Tetragonal LaZn2Si2N from first principles

This crystal was built from LaMn2Ge2N (P4/mmm) by replacing Ge by Si, then replacing Mn by Zn.

Method
We optimised the atoms and lattice with plane-wave PBEsol in VASP, keeping the symmetry. For comparison we relaxed it with the machine-learned potential MACE-MPA-0.

Computing times, on virtual CPUs of a shared Intel Xeon server
Method | k-points | One run
PBEsol (VASP) | 7×7×7 | 98 s on 6 CPUs
r2SCAN (VASP) | 7×7×7 | 37 min on 6 CPUs
HSE06 (VASP) | 4×4×4 | 56 min on 16 CPUs
MACE-MPA-0 | n/a | under 1 s on 1 CPU
One run is the wall time to compute the 12-atom cell from scratch, at fixed geometry with those k-points, plus any analysis of its bands, orbitals and charges, which differs between methods.

A machine-learned potential finds that this structure, once disturbed, distorts and gains at least 21 meV per atom. The density of states is a broadened average over interpolated bands, and can be 20% or more from the value at the Fermi level itself.

Properties
Property | Method and value
Formation energy (eV/atom) | PBEsol gives −0.233, MACE-MPA-0 gives −0.249
Volume per atom (Å³) | PBEsol gives 16.07, MACE-MPA-0 gives 16.39
Bulk modulus (GPa) | MACE-MPA-0 gives 111
Density of states within 0.4 eV of E_F (states/eV per atom) | PBEsol gives 0.42

It has no band gap in PBEsol.

Stability
At 0 K, MACE-MPA-0 finds no imaginary vibration at the zone centre.

Structure
{"space_group": "P4/mmm (No. 123)", "abc_angstrom": [4.357, 4.357, 5.081], "angles": [90, 90, 90], "sites": [["N", "1b", 0, 0, 0.5], ["Zn", "2e", 0, 0.5, 0.5], ["Si", "2h", 0.5, 0.5, 0.2277], ["La", "1a", 0, 0, 0]]}